Relaxed structures: ZrSn2S6

In ZrSn2S6, every Zr atom was replaced by V, Ge, Nb or Hf. Each began in the structure of ZrSn2S6, and the atoms and the lattice relaxed within its symmetry.

ZrSn2S6 (R-3), relaxed in vdW-DF3-opt2 (Quantum ESPRESSO):
{"group": "R-3", "cell": {"a": 6.389, "c": 17.584}, "sites": [["S", "18f", 0.0002, 0.6684, 0.2492], ["Sn", "6c", 0, 0, 0.3339], ["Zr", "3a", 0, 0, 0]]}

ZrSn2S6 (R-3), relaxed in vdW-DF (SIESTA):
{"group": "R-3", "cell": {"a": 6.571, "c": 18.689}, "sites": [["S", "18f", 0.0005, 0.3313, 0.9199], ["Sn", "6c", 0, 0, 0.3335], ["Zr", "3a", 0, 0, 0]]}

GeSn2S6 (R-3), relaxed in r2SCAN+D3(BJ) (our DFT code):
{"group": "R-3", "cell": {"a": 6.198, "c": 17.772}, "sites": [["Ge", "3a", 0, 0, 0], ["S", "18f", 0.0016, 0.6845, 0.0806], ["Sn", "6c", 0, 0, 0.3328]]}

GeSn2S6 (R-3), relaxed in rVV10 (our DFT code):
{"group": "R-3", "cell": {"a": 6.339, "c": 17.463}, "sites": [["Ge", "3a", 0, 0, 0], ["S", "18f", 0.0023, 0.6843, 0.0837], ["Sn", "6c", 0, 0, 0.3325]]}

GeSn2S6 (R-3), relaxed in HSE06+D3(BJ) (our DFT code):
{"group": "R-3", "cell": {"a": 6.138, "c": 17.157}, "sites": [["Ge", "3a", 0, 0, 0], ["S", "18f", 0.0023, 0.317, 0.0828], ["Sn", "6c", 0, 0, 0.3324]]}

HfSn2S6 (R-3), relaxed in vdW-DF3-opt2 (Quantum ESPRESSO):
{"group": "R-3", "cell": {"a": 6.369, "c": 17.63}, "sites": [["Hf", "3a", 0, 0, 0], ["S", "18f", 0.001, 0.3355, 0.5829], ["Sn", "6c", 0, 0, 0.3338]]}

HfSn2S6 (R-3), relaxed in vdW-DF (SIESTA):
{"group": "R-3", "cell": {"a": 6.547, "c": 18.693}, "sites": [["Hf", "3a", 0, 0, 0], ["S", "18f", 0.0003, 0.3281, 0.9201], ["Sn", "6c", 0, 0, 0.3334]]}

VSn2S6 (R-3), held on the lattice of ZrSn2S6, relaxed in r2SCAN+D3(BJ) (our DFT code):
{"group": "R-3", "cell": {"a": 6.368, "c": 17.869}, "sites": [["S", "18f", 0.0005, 0.3098, 0.0768], ["Sn", "6c", 0, 0, 0.333], ["V", "3a", 0, 0, 0]]}

VSn2S6 (R-3), held on the lattice of ZrSn2S6, relaxed in rVV10 (our DFT code):
{"group": "R-3", "cell": {"a": 6.483, "c": 17.628}, "sites": [["S", "18f", 0.0005, 0.6958, 0.0795], ["Sn", "6c", 0, 0, 0.3329], ["V", "3a", 0, 0, 0]]}

VSn2S6 (R-3), held on the lattice of ZrSn2S6, relaxed in HSE06+D3(BJ) (our DFT code):
{"group": "R-3", "cell": {"a": 6.296, "c": 17.244}, "sites": [["S", "18f", 0.0012, 0.3087, 0.0793], ["Sn", "6c", 0, 0, 0.3327], ["V", "3a", 0, 0, 0]]}
